Computed properties of TaHfMo2P4 (Amm2)

This crystal was derived from TaNbMo2P4 (Amm2; itself made from MoP by substitution) by replacing Nb by Hf.

The geometry is from r2SCAN (500 eV cutoff) under symmetry constraints. Values from PBEsol and the machine-learned potential PET-OMat-S follow a separate relaxation.

Computing times, on virtual CPUs of a shared AMD EPYC server
Method | k-points | One run
r2SCAN | 11×6×6 | 79 s on 1 CPU
PBEsol | 11×6×6 | 55 s on 1 CPU
r2SCAN+SOC | 11×6×6 | 3.7 min on 2 CPUs
HSE06 | 9×5×5 | 94 s on 4 CPUs
PET-OMat-S | n/a | under 1 s on 1 CPU
One run is the wall time to compute the 8-atom cell from scratch, at fixed geometry with those k-points, plus any analysis of its bands, orbitals and charges, which differs between methods.

The formation energy's elemental references include orthorhombic P. The resistivity is only the part that phonons cause in a perfect, ordered crystal, by the Boltzmann equation with harmonic phonons and no thermal expansion. In tests, half of 74 compounds measured 1.1 to 2 times r2SCAN's value, or 1.2 to 2.1 times PBEsol's, in part from their defects. A quarter measured more, carbides often several times as much, and a few about a third less than was computed. Spin-orbit coupling is left out, and can matter with Hf or Ta: in tests with Ta, W, Re, Ir and Pt, leaving it out put the resistivity 4 to 36% low. The mean over directions is the inverse of the mean conductivity, and is near a polycrystal's value.

The crystal is orthorhombic, Amm2 (No. 38), with a = 3.299 Å, b = 6.554 Å, c = 11.542 Å. Its sites are P 4d (0, 0.239, 0.3352), 4e (1/2, 0.238, 0.0817); Hf 2b (1/2, 0, 0.7488); Mo 2a (0, 0, 0.9977), 2b (1/2, 0, 0.2522); Ta 2a (0, 0, 0.5008).

Method | Formation energy (eV/atom) | Volume per atom (Å³) | Resistivity from phonons at 300 K (mean over directions), in μΩ cm | Bulk modulus (GPa)
r2SCAN | −0.895 | 15.59 | 30.6 | n/a
PBEsol | −0.924 | 15.23 | 27.8 | 204
PET-OMat-S | −0.807 | 15.67 | n/a | 184

It has no band gap in r2SCAN. It has none in HSE06 either.

At 0 K, r2SCAN finds no imaginary vibration in a supercell of 128 atoms.